Relaxed structures: ZrNbN2

One point defect at a time was put into ZrNbN2: Zr-on-Nb antisite; H interstitial. The perfect cell has 32 atoms. Its lattice was held, and the atoms relaxed.

ZrNbN2 (P63mc), relaxed in vdW-DF2 (VASP):
{"group": "P6_3mc", "cell": {"a": 3.24, "c": 10.906}, "sites": [["N", "2a", 0, 0, 0.4983], ["N", "2b", "1/3", "2/3", 0.2518], ["Nb", "2b", "1/3", "2/3", 0.8837], ["Zr", "2b", "1/3", "2/3", 0.6162]]}

ZrNbN2 (P63mc), relaxed in r2SCAN+D3(BJ) (our DFT code):
{"group": "P6_3mc", "cell": {"a": 3.152, "c": 10.637}, "sites": [["N", "2a", 0, 0, 0.4971], ["N", "2b", "1/3", "2/3", 0.253], ["Nb", "2b", "1/3", "2/3", 0.884], ["Zr", "2b", "1/3", "2/3", 0.6159]]}

A neutral Zr-on-Nb antisite in ZrNbN2 (P63mc), 32-atom cell, relaxed in r2SCAN (our DFT code):
{"group": "P3m1", "cell": {"a": 6.328, "c": 10.668}, "sites": [["N", "1a", 0, 0, 0.7481], ["N", "1b", "1/3", "2/3", 0.0064], ["N", "1b", "1/3", "2/3", 0.5069], ["N", "1c", "2/3", "1/3", 0.2478], ["N", "3d", 0.1681, 0.3361, 0.2498], ["N", "3d", 0.3269, 0.1635, 0.9994], ["N", "3d", 0.3395, 0.1697, 0.5016], ["N", "3d", 0.5002, 0.0004, 0.7458], ["Nb", "1c", "2/3", "1/3", 0.6163], ["Nb", "3d", 0.1606, 0.3211, 0.6157], ["Nb", "3d", 0.5058, 0.0116, 0.1149], ["Zr", "1a", 0, 0, 0.1218], ["Zr", "1a", 0, 0, 0.3903], ["Zr", "1c", "2/3", "1/3", 0.886], ["Zr", "3d", 0.0017, 0.5008, 0.3832], ["Zr", "3d", 0.168, 0.3359, 0.8817]]}

A neutral Zr-on-Nb antisite in ZrNbN2 (P63mc), 32-atom cell, relaxed in PBEsol (our DFT code):
{"group": "P3m1", "cell": {"a": 6.269, "c": 10.639}, "sites": [["N", "1a", 0, 0, 0.7461], ["N", "1b", "1/3", "2/3", 0.0052], ["N", "1b", "1/3", "2/3", 0.5045], ["N", "1c", "2/3", "1/3", 0.2464], ["N", "3d", 0.0009, 0.5005, 0.7452], ["N", "3d", 0.169, 0.3379, 0.2488], ["N", "3d", 0.3308, 0.1654, 0.0011], ["N", "3d", 0.3361, 0.168, 0.5035], ["Nb", "1c", "2/3", "1/3", 0.6154], ["Nb", "3d", 0.1653, 0.3306, 0.6156], ["Nb", "3d", 0.5028, 0.0056, 0.1151], ["Zr", "1a", 0, 0, 0.121], ["Zr", "1a", 0, 0, 0.3895], ["Zr", "1c", "2/3", "1/3", 0.8846], ["Zr", "3d", 0.001, 0.5005, 0.3838], ["Zr", "3d", 0.1674, 0.3348, 0.8825]]}

A neutral Zr-on-Nb antisite in ZrNbN2 (P63mc), 32-atom cell, relaxed in vdW-DF2 (VASP):
{"group": "P3m1", "cell": {"a": 6.479, "c": 10.906}, "sites": [["N", "1a", 0, 0, 0.7492], ["N", "1b", "1/3", "2/3", 0.0062], ["N", "1b", "1/3", "2/3", 0.5058], ["N", "1c", "2/3", "1/3", 0.2493], ["N", "3d", 0.1671, 0.3341, 0.2507], ["N", "3d", 0.3259, 0.163, 0.9983], ["N", "3d", 0.3396, 0.1698, 0.5005], ["N", "3d", 0.5002, 0.0004, 0.747], ["Nb", "1c", "2/3", "1/3", 0.6165], ["Nb", "3d", 0.1605, 0.321, 0.6161], ["Nb", "3d", 0.507, 0.0139, 0.1152], ["Zr", "1a", 0, 0, 0.122], ["Zr", "1a", 0, 0, 0.3903], ["Zr", "1c", "2/3", "1/3", 0.8856], ["Zr", "3d", 0.0022, 0.5011, 0.3827], ["Zr", "3d", 0.1681, 0.3362, 0.8813]]}

A neutral Zr-on-Nb antisite in ZrNbN2 (P63mc), 32-atom cell, relaxed in r2SCAN+D3(BJ) (our DFT code):
{"group": "P3m1", "cell": {"a": 6.303, "c": 10.637}, "sites": [["N", "1a", 0, 0, 0.748], ["N", "1b", "1/3", "2/3", 0.0064], ["N", "1b", "1/3", "2/3", 0.5067], ["N", "1c", "2/3", "1/3", 0.2478], ["N", "3d", 0.1682, 0.3364, 0.2496], ["N", "3d", 0.3273, 0.1636, 0.9996], ["N", "3d", 0.3391, 0.1696, 0.5018], ["N", "3d", 0.5001, 0.0003, 0.7457], ["Nb", "1c", "2/3", "1/3", 0.6163], ["Nb", "3d", 0.1612, 0.3224, 0.6158], ["Nb", "3d", 0.5054, 0.0108, 0.115], ["Zr", "1a", 0, 0, 0.1218], ["Zr", "1a", 0, 0, 0.39], ["Zr", "1c", "2/3", "1/3", 0.8857], ["Zr", "3d", 0.0016, 0.5008, 0.3832], ["Zr", "3d", 0.1679, 0.3358, 0.8817]]}

A neutral H interstitial in ZrNbN2 (P63mc), 32-atom cell, relaxed in r2SCAN (our DFT code):
{"group": "P3m1", "cell": {"a": 6.328, "c": 10.668}, "sites": [["H", "1c", "2/3", "1/3", 0.8212], ["N", "1a", 0, 0, 0.2524], ["N", "1b", "1/3", "2/3", 0.7512], ["N", "1c", "2/3", "1/3", 0.0267], ["N", "1c", "2/3", "1/3", 0.5077], ["N", "3d", 0.0021, 0.501, 0.248], ["N", "3d", 0.1655, 0.331, 0.4991], ["N", "3d", 0.1694, 0.3388, 0.9992], ["N", "3d", 0.3179, 0.159, 0.7401], ["Nb", "1a", 0, 0, 0.6139], ["Nb", "1b", "1/3", "2/3", 0.1166], ["Nb", "3d", 0.0188, 0.5094, 0.6157], ["Nb", "3d", 0.3131, 0.1566, 0.1176], ["Zr", "1a", 0, 0, 0.8808], ["Zr", "1b", "1/3", "2/3", 0.3819], ["Zr", "3d", 0.3342, 0.1671, 0.3839], ["Zr", "3d", 0.5048, 0.0096, 0.884]]}

A neutral H interstitial in ZrNbN2 (P63mc), 32-atom cell, relaxed in PBEsol (our DFT code):
{"group": "P3m1", "cell": {"a": 6.269, "c": 10.639}, "sites": [["H", "1c", "2/3", "1/3", 0.818], ["N", "1a", 0, 0, 0.2512], ["N", "1b", "1/3", "2/3", 0.749], ["N", "1c", "2/3", "1/3", 0.0245], ["N", "1c", "2/3", "1/3", 0.5081], ["N", "3d", 0.0012, 0.5006, 0.2468], ["N", "3d", 0.1666, 0.3332, 0.5008], ["N", "3d", 0.1681, 0.3362, 0.0006], ["N", "3d", 0.3209, 0.1604, 0.7401], ["Nb", "1a", 0, 0, 0.6126], ["Nb", "1b", "1/3", "2/3", 0.1163], ["Nb", "3d", 0.0126, 0.5063, 0.6157], ["Nb", "3d", 0.3165, 0.1582, 0.1179], ["Zr", "1a", 0, 0, 0.8803], ["Zr", "1b", "1/3", "2/3", 0.3822], ["Zr", "3d", 0.3342, 0.1671, 0.3845], ["Zr", "3d", 0.504, 0.0079, 0.8848]]}

A neutral H interstitial in ZrNbN2 (P63mc), 32-atom cell, relaxed in vdW-DF2 (VASP):
{"group": "P3m1", "cell": {"a": 6.479, "c": 10.906}, "sites": [["H", "1c", "2/3", "1/3", 0.8246], ["N", "1a", 0, 0, 0.2531], ["N", "1b", "1/3", "2/3", 0.7529], ["N", "1c", "2/3", "1/3", 0.0286], ["N", "1c", "2/3", "1/3", 0.5066], ["N", "3d", 0.0025, 0.5013, 0.2494], ["N", "3d", 0.1652, 0.3304, 0.4976], ["N", "3d", 0.1694, 0.3389, 0.998], ["N", "3d", 0.3154, 0.1577, 0.74], ["Nb", "1a", 0, 0, 0.6146], ["Nb", "1b", "1/3", "2/3", 0.1168], ["Nb", "3d", 0.0209, 0.5105, 0.6159], ["Nb", "3d", 0.3127, 0.1563, 0.1177], ["Zr", "1a", 0, 0, 0.8803], ["Zr", "1b", "1/3", "2/3", 0.3815], ["Zr", "3d", 0.3347, 0.1674, 0.3833], ["Zr", "3d", 0.5048, 0.0096, 0.8835]]}

A neutral H interstitial in ZrNbN2 (P63mc), 32-atom cell, relaxed in r2SCAN+D3(BJ) (our DFT code):
{"group": "P3m1", "cell": {"a": 6.303, "c": 10.637}, "sites": [["H", "1c", "2/3", "1/3", 0.8207], ["N", "1a", 0, 0, 0.2525], ["N", "1b", "1/3", "2/3", 0.7513], ["N", "1c", "2/3", "1/3", 0.0264], ["N", "1c", "2/3", "1/3", 0.5078], ["N", "3d", 0.0018, 0.5009, 0.2478], ["N", "3d", 0.1656, 0.3313, 0.4992], ["N", "3d", 0.1693, 0.3386, 0.9993], ["N", "3d", 0.3184, 0.1592, 0.7401], ["Nb", "1a", 0, 0, 0.6137], ["Nb", "1b", "1/3", "2/3", 0.1166], ["Nb", "3d", 0.0181, 0.509, 0.6158], ["Nb", "3d", 0.3135, 0.1567, 0.1178], ["Zr", "1a", 0, 0, 0.8807], ["Zr", "1b", "1/3", "2/3", 0.3819], ["Zr", "3d", 0.3343, 0.1672, 0.3839], ["Zr", "3d", 0.5048, 0.0096, 0.8839]]}
